Relaxed structures: NiAl2

The outermost plane of Al on both faces of a (100) film of NiAl2 was replaced by Si, Ga or In. The film has 15 atoms in its cell. They relaxed, at the in-plane lattice that an earlier step gave it.

A (100) film of NiAl2, about 8 Å thick ({100} on the underlying tetragonal axes), relaxed in PBEsol (VASP):
15
Lattice="7.9742 0 0 0 3.1806 0 0 0 19.218" pbc="T T F"
Al 1.3 1.59 6.48
Al 6.674 1.59 6.48
Ni 3.987 1.59 6.805
Al 2.704 0 8.042
Al 5.27 0 8.042
Ni 0 0 8.153
Al 1.258 1.59 9.609
Ni 3.987 1.59 9.609
Al 6.717 1.59 9.609
Ni 0 0 11.065
Al 2.704 0 11.176
Al 5.27 0 11.176
Ni 3.987 1.59 12.413
Al 1.3 1.59 12.738
Al 6.674 1.59 12.738

A (100) film of NiAl2, about 8 Å thick ({100} on the underlying tetragonal axes), with Si for the outermost Al, relaxed in PBEsol (VASP):
15
Lattice="7.9742 0 0 0 3.1806 0 0 0 19.2591" pbc="T T F"
Si 1.21 1.59 6.641
Si 6.764 1.59 6.641
Ni 3.987 1.59 6.843
Al 2.706 0 8.043
Al 5.268 0 8.043
Ni 0 0 8.199
Al 1.288 1.59 9.63
Ni 3.987 1.59 9.63
Al 6.686 1.59 9.63
Ni 0 0 11.06
Al 2.706 0 11.216
Al 5.268 0 11.216
Ni 3.987 1.59 12.416
Si 1.21 1.59 12.618
Si 6.764 1.59 12.618

A (100) film of NiAl2, about 8 Å thick ({100} on the underlying tetragonal axes), with Ga for the outermost Al, relaxed in PBEsol (VASP):
15
Lattice="7.9742 0 0 0 3.1806 0 0 0 19.2591" pbc="T T F"
Ga 1.285 1.59 6.457
Ga 6.69 1.59 6.457
Ni 3.987 1.59 6.823
Al 2.686 0 8.04
Al 5.288 0 8.04
Ni 0 0 8.226
Al 1.264 1.59 9.63
Ni 3.987 1.59 9.63
Al 6.71 1.59 9.63
Ni 0 0 11.033
Al 2.686 0 11.219
Al 5.288 0 11.219
Ni 3.987 1.59 12.436
Ga 1.285 1.59 12.802
Ga 6.69 1.59 12.802

A (100) film of NiAl2, about 8 Å thick ({100} on the underlying tetragonal axes), with In for the outermost Al, relaxed in PBEsol (VASP):
15
Lattice="7.9742 0 0 0 3.1806 0 0 0 19.2591" pbc="T T F"
In 1.418 1.59 6.051
In 6.556 1.59 6.051
Ni 3.987 1.59 6.832
Al 2.679 0 8.072
Al 5.296 0 8.072
Ni 0 0 8.244
Al 1.254 1.59 9.63
Ni 3.987 1.59 9.63
Al 6.721 1.59 9.63
Ni 0 0 11.015
Al 2.679 0 11.187
Al 5.296 0 11.187
Ni 3.987 1.59 12.427
In 1.418 1.59 13.208
In 6.556 1.59 13.208
